Relaxed structures: MgZnO2

One point defect at a time was put into strained MgZnO2: O vacancy (next to 1 Mg and 3 Zn); Zn vacancy. The perfect cell has 32 atoms. Its lattice was held, and the atoms relaxed.

MgZnO2 (Cm), under +3% of biaxial strain in the (11-20) plane, relaxed in PBEsol (VASP):
{"group": "Cm", "cell": {"a": 5.828, "b": 3.174, "c": 5.284, "beta": 90.0}, "sites": [["Mg", "2a", 0.3306, 0, 0.9965], ["O", "2a", 0.0052, 0, 0.8823], ["O", "2a", 0.3277, 0, 0.3777], ["Zn", "2a", 0.0032, 0, 0.504]]}

A neutral O vacancy (next to 1 Mg and 3 Zn) in MgZnO2 (Cm), under +3% of biaxial strain in the (11-20) plane, 32-atom cell, relaxed in PBEsol (VASP):
31
Lattice="-5.2844 5.8282 0 -5.2844 -5.8282 0 -5.2844 0 6.3486" pbc="T T T"
O -4.782 0.018 0.01
Mg -5.283 1.945 0.014
O -7.299 2.017 0.051
Zn -2.724 -0.147 0.242
Zn -7.871 -3.074 1.587
O -4.774 -2.875 1.587
Mg -9.729 -0.985 1.587
O -7.519 -1.004 1.587
Mg -5.429 -0.99 1.587
O -4.591 2.904 1.587
Zn -8.018 3.162 1.587
Zn -2.724 -0.147 2.932
O -7.299 2.017 3.123
O -7.304 -4.022 3.215
O -4.782 0.018 3.165
O -9.868 0.059 3.215
Mg -10.571 1.907 3.189
Mg -5.283 1.945 3.16
Zn -7.86 0.134 3.327
O -12.595 -0.99 4.662
Mg -10.574 -0.984 4.729
O -9.969 -2.88 4.753
Zn -7.973 -2.894 4.751
Mg -5.289 -0.984 4.794
O -9.969 2.949 4.77
Zn -7.973 2.934 4.772
O -7.311 -0.99 4.861
Zn -13.144 0.134 6.196
Mg -10.571 -3.922 6.334
O -15.152 0.059 6.308
O -7.304 1.806 6.308

A neutral Zn vacancy in MgZnO2 (Cm), under +3% of biaxial strain in the (11-20) plane, 32-atom cell, spin-polarized, relaxed in PBEsol (VASP):
31
Lattice="-5.2844 5.8282 0 -5.2844 -5.8282 0 -5.2844 0 6.3486" pbc="T T T"
Mg -5.107 -3.882 0
O -7.072 -3.605 0
O -9.78 0.043 0
Zn -7.707 0.04 0
O -5.451 0.01 0
O -7.402 2.022 0
Mg -5.377 1.961 0
Zn -7.945 -2.952 1.567
O -4.638 -2.861 1.639
Mg -10.394 -0.984 1.582
Mg -5.4 -1.031 1.64
O -4.639 2.901 1.563
Zn -7.939 2.985 1.642
O -7.432 -1.029 1.684
O -7.09 4.704 1.78
O -4.648 0.036 3.124
Zn -2.676 0.015 3.05
O -7.283 -3.95 3.162
O -9.933 0.036 3.224
Mg -10.548 1.919 3.192
O -7.283 1.878 3.187
Mg -5.264 1.919 3.156
Zn -7.961 0.015 3.298
O -7.09 -1.124 4.569
O -9.923 -2.861 4.709
Zn -7.939 -2.844 4.706
O -12.716 -1.029 4.665
Mg -10.684 -1.031 4.708
Mg -5.109 -0.984 4.766
O -9.923 2.901 4.785
Zn -7.945 2.876 4.782
